Relaxed structures: WMoTe4

Biaxial strain was applied to WMoTe4 in the (0001) plane. Positive strain is tensile. The atoms and the rest of the lattice relaxed, so that the only stress is the imposed one.

WMoTe4 (P-6m2), -0.5% biaxial strain in the (0001) plane, relaxed in rev-vdW-DF2 (VASP):
{"group": "P-6m2", "cell": {"a": 3.518, "c": 14.122}, "sites": [["Mo", "1a", 0, 0, 0], ["Te", "2g", 0, 0, 0.3704], ["Te", "2h", "1/3", "2/3", 0.129], ["W", "1d", "1/3", "2/3", 0.5]]}

WMoTe4 (P-6m2), -1% biaxial strain in the (0001) plane, relaxed in rev-vdW-DF2 (VASP):
{"group": "P-6m2", "cell": {"a": 3.5, "c": 14.159}, "sites": [["Mo", "1a", 0, 0, 0], ["Te", "2g", 0, 0, 0.3702], ["Te", "2h", "1/3", "2/3", 0.1291], ["W", "1d", "1/3", "2/3", 0.5]]}

WMoTe4 (P-6m2), -1.5% biaxial strain in the (0001) plane, relaxed in rev-vdW-DF2 (VASP):
{"group": "P-6m2", "cell": {"a": 3.482, "c": 14.196}, "sites": [["Mo", "1a", 0, 0, 0], ["Te", "2g", 0, 0, 0.3701], ["Te", "2h", "1/3", "2/3", 0.1293], ["W", "1d", "1/3", "2/3", 0.5]]}

WMoTe4 (P-6m2), -1.5% biaxial strain in the (0001) plane, other dimensions held, relaxed in rev-vdW-DF2 (VASP):
{"group": "P-6m2", "cell": {"a": 3.482, "c": 14.085}, "sites": [["Mo", "1a", 0, 0, 0], ["Te", "2g", 0, 0, 0.3691], ["Te", "2h", "1/3", "2/3", 0.1302], ["W", "1d", "1/3", "2/3", 0.5]]}
